Relaxed structures: Mn2Fe3

Films of Mn2Fe3 with (001) faces were cut to different thicknesses. Each has the bulk's composition, and bare surfaces. Indices refer to the conventional cell of the ordered crystal (Immm). On the cubic axes of the simpler crystal in which Mn and Fe aren't told apart, (001) is of the type {110}. The in-plane lattice was held at the bulk's, and all atoms relaxed.

The (001) surface of Mn2Fe3 (Immm), 6.3 Å film, spin-polarized, relaxed in PBE (doubtful):
5
Lattice="3.5465 0 0 0 2.4752 0 0 0 17.9532" pbc="T T F"
Fe 0 0 6.58
Mn 1.773 1.238 7.78
Fe 0 0 8.977
Mn 1.773 1.238 10.173
Fe 0 0 11.373

The (001) surface of Mn2Fe3 (Immm), 12.5 Å film, spin-polarized, relaxed in PBE (doubtful):
10
Lattice="3.5465 0 0 0 2.4752 0 0 0 24.2059" pbc="T T F"
Fe 0 0 6.578
Mn 1.773 1.238 7.772
Fe 0 0 8.935
Mn 1.773 1.238 10.221
Fe 0 0 11.444
Fe 1.773 1.238 12.762
Mn 0 0 13.984
Fe 1.773 1.238 15.271
Mn 0 0 16.434
Fe 1.773 1.238 17.628

The (001) surface of Mn2Fe3 (Immm), 18.8 Å film, spin-polarized, relaxed in PBE (doubtful):
15
Lattice="3.5465 0 0 0 2.4752 0 0 0 30.4586" pbc="T T F"
Fe 0 0 6.581
Mn 1.773 1.238 7.775
Fe 0 0 8.934
Mn 1.773 1.238 10.22
Fe 0 0 11.451
Fe 1.773 1.238 12.76
Mn 0 0 13.961
Fe 1.773 1.238 15.229
Mn 0 0 16.498
Fe 1.773 1.238 17.699
Fe 0 0 19.007
Mn 1.773 1.238 20.239
Fe 0 0 21.525
Mn 1.773 1.238 22.683
Fe 0 0 23.878
